Crystal record: K2NaCoF6 (F-43m)

This crystal was built from K3GaF6 (Fm-3m) by replacing Ga by Fe, then replacing Fe by Co, then replacing 33.3% of the K by Na in an ordered pattern.

PBEsol: plane-wave DFT (VASP), gave the structure
PBE+U: plane-wave DFT (GPAW; U = 3.3 eV on Co 3d), at the PBEsol geometry
SevenNet-0: machine-learned potential, relaxed for itself

Computing times, on virtual CPUs of a shared server
Method | k-points | One run
PBEsol (VASP) | 6×6×6 | 3.7 min on 2 CPUs
MS2 (VASP) | 6×6×6 | 9.8 min on 4 CPUs
SevenNet-0 | n/a | under 1 s on 1 CPU
One run is the wall time to compute the 10-atom cell from scratch, at fixed geometry with those k-points, plus any analysis of its bands, orbitals and charges, which differs between methods.

A machine-learned potential finds that this structure, once disturbed, distorts and gains at least 71 meV per atom. The density of states is a broadened average over interpolated bands, and can be 20% or more from the value at the Fermi level itself. The orbitals' densities at the program's own Fermi level add up to more than the PBEsol density of states. Two such values in three are over 10% too low, and some by half. PBEsol often misses the gap of magnetic compounds like this one. The spins were started parallel, and another order may lie lower.

data_K2NaCoF6
_symmetry_space_group_name_H-M 'F-43m'
_symmetry_Int_Tables_number 216
_cell_length_a 8.68
_cell_length_b 8.68
_cell_length_c 8.68
_cell_angle_alpha 90
_cell_angle_beta 90
_cell_angle_gamma 90
loop_
_atom_site_label
_atom_site_fract_x
_atom_site_fract_y
_atom_site_fract_z
F1 0 0 0.2198
Na1 0.25 0.25 0.75
K1 0.25 0.25 0.25
K2 0 0 0.5
Co1 0 0 0

At 0 K, SevenNet-0 finds it unstable, with imaginary vibration at the zone centre (down to 116i cm⁻¹).

Property | PBEsol | PBE+U | SevenNet-0
Formation energy (eV/atom) | −2.312 | n/a | n/a
Spin moment per atom (μB) | 0.40 | 0.40 | n/a
Volume per atom (Å³) | 16.35 | n/a | 16.48
Density of states within 0.4 eV of E_F (states/eV per atom) | 0.44 | 0.38 | n/a

It has no band gap in PBEsol, and the states at the Fermi level are mainly Co d.